Relaxed structures: MoP

Biaxial strain was applied to MoP in the (0001) plane. Positive strain is tensile. The atoms and the rest of the lattice relaxed, so that the only stress is the imposed one.

MoP (P63/mmc), +1% biaxial strain in the (0001) plane, relaxed in PBEsol:
{"group": "P6_3/mmc", "cell": {"a": 3.226, "c": 6.356}, "sites": [["Mo", "2a", 0, 0, 0], ["P", "2d", "1/3", "2/3", 0.75]]}

MoP (P63/mmc), +2% biaxial strain in the (0001) plane, relaxed in PBEsol:
{"group": "P6_3/mmc", "cell": {"a": 3.258, "c": 6.315}, "sites": [["Mo", "2a", 0, 0, 0], ["P", "2d", "1/3", "2/3", 0.75]]}

MoP (P63/mmc), +3% biaxial strain in the (0001) plane, relaxed in PBEsol:
{"group": "P6_3/mmc", "cell": {"a": 3.29, "c": 6.274}, "sites": [["Mo", "2a", 0, 0, 0], ["P", "2d", "1/3", "2/3", 0.75]]}

MoP (P63/mmc), +3% biaxial strain in the (0001) plane, other dimensions held, relaxed in PBEsol:
{"group": "P6_3/mmc", "cell": {"a": 3.29, "c": 6.399}, "sites": [["Mo", "2a", 0, 0, 0], ["P", "2d", "1/3", "2/3", 0.75]]}
